Relaxed structures: Ge3Si

In Ge3Si, one Si atom in 9 (site 3 of 3) was replaced by As or In. All runs used one cell of 36 atoms, in which the atoms and the lattice relaxed.

Ge3Si (P3m1), relaxed in PBE (GPAW):
{"group": "P3m1", "cell": {"a": 4.005, "c": 19.827}, "sites": [["Ge", "1b", "1/3", "2/3", 0.0214], ["Ge", "1b", "1/3", "2/3", 0.1478], ["Ge", "1b", "1/3", "2/3", 0.355], ["Ge", "1b", "1/3", "2/3", 0.4811], ["Ge", "1b", "1/3", "2/3", 0.6884], ["Ge", "1c", "2/3", "1/3", 0.3113], ["Ge", "1c", "2/3", "1/3", 0.6444], ["Ge", "1c", "2/3", "1/3", 0.8517], ["Ge", "1c", "2/3", "1/3", 0.978], ["Si", "1b", "1/3", "2/3", 0.8115], ["Si", "1c", "2/3", "1/3", 0.188], ["Si", "1c", "2/3", "1/3", 0.5214]]}

As substituting for Si (site 3 of 3) in Ge3Si (P3m1), 1 in 9, spin-polarized, relaxed in PBE (GPAW):
{"group": "P31m", "cell": {"a": 6.962, "c": 19.886}, "sites": [["As", "1a", 0, 0, 0.8115], ["Ge", "1a", 0, 0, 0.0213], ["Ge", "1a", 0, 0, 0.1479], ["Ge", "1a", 0, 0, 0.3548], ["Ge", "1a", 0, 0, 0.4811], ["Ge", "1a", 0, 0, 0.6838], ["Ge", "2b", "1/3", "2/3", 0.0227], ["Ge", "2b", "1/3", "2/3", 0.1487], ["Ge", "2b", "1/3", "2/3", 0.3545], ["Ge", "2b", "1/3", "2/3", 0.4806], ["Ge", "2b", "1/3", "2/3", 0.6879], ["Ge", "3c", 0, 0.6533, 0.8534], ["Ge", "3c", 0, 0.664, 0.6436], ["Ge", "3c", 0, 0.6653, 0.9794], ["Ge", "3c", 0, 0.667, 0.3114], ["Si", "2b", "1/3", "2/3", 0.8102], ["Si", "3c", 0, 0.6662, 0.5207], ["Si", "3c", 0, 0.6669, 0.1883]]}

In substituting for Si (site 3 of 3) in Ge3Si (P3m1), 1 in 9, relaxed in PBE (GPAW):
{"group": "P31m", "cell": {"a": 6.962, "c": 19.978}, "sites": [["Ge", "1a", 0, 0, 0.3178], ["Ge", "1a", 0, 0, 0.5183], ["Ge", "1a", 0, 0, 0.6439], ["Ge", "1a", 0, 0, 0.8539], ["Ge", "1a", 0, 0, 0.9804], ["Ge", "2b", "1/3", "2/3", 0.3115], ["Ge", "2b", "1/3", "2/3", 0.5213], ["Ge", "2b", "1/3", "2/3", 0.6464], ["Ge", "2b", "1/3", "2/3", 0.8498], ["Ge", "2b", "1/3", "2/3", 0.9747], ["Ge", "3c", 0, 0.3314, 0.689], ["Ge", "3c", 0, 0.3353, 0.3582], ["Ge", "3c", 0, 0.34, 0.0209], ["Ge", "3c", 0, 0.3549, 0.1451], ["In", "1a", 0, 0, 0.1877], ["Si", "2b", "1/3", "2/3", 0.1883], ["Si", "3c", 0, 0.3311, 0.8112], ["Si", "3c", 0, 0.3367, 0.4803]]}
